Computed properties of Mo7Ag (C2/m)

The starting structure is that of Mo (Im-3m), with 1/8 of the Mo replaced by Ag in one ordered arrangement.

The geometry is from PBEsol (GPAW, 500 eV cutoff) under symmetry constraints. Values from the machine-learned potential PET-OMat-S follow a separate relaxation.

Computing times, on virtual CPUs of a shared server
Method | k-points | One run
PBEsol (GPAW) | 8×8×7 | 2.5 min on 8 CPUs
PET-OMat-S | n/a | under 1 s on 1 CPU
One run is the wall time to compute the 8-atom cell from scratch, at fixed geometry with those k-points, plus any analysis of its bands, orbitals and charges, which differs between methods.

The density of states is a broadened average over interpolated bands, and can be 20% or more from the value at the Fermi level itself. The k-mesh alone can make changes of about 3% in the density of states, so its trend here is hardly resolved.

Formation energy (eV/atom): PBEsol gives 0.238, PET-OMat-S gives 0.245
Volume per atom (Å³): PBEsol gives 15.46, PET-OMat-S gives 15.95
Bulk modulus (GPa): PET-OMat-S gives 225
Density of states at E_F (states/eV per atom): PBEsol gives 0.69

It has no band gap in PBEsol, and the states at the Fermi level are mainly Mo d.

At 0 K, PET-OMat-S finds no imaginary vibration in a supercell of 64 atoms. In PBEsol it is unstable against its elements.

Monoclinic, C2/m (No. 12), with a = 5.429 Å, b = 8.850 Å, c = 5.450 Å, β = 109.1°
Mo 8j (0.240, 0.243, 0.249), 2a (0, 0, 0), 2b (0, 1/2, 0), 2d (0, 1/2, 1/2)
Ag 2c (0, 0, 1/2)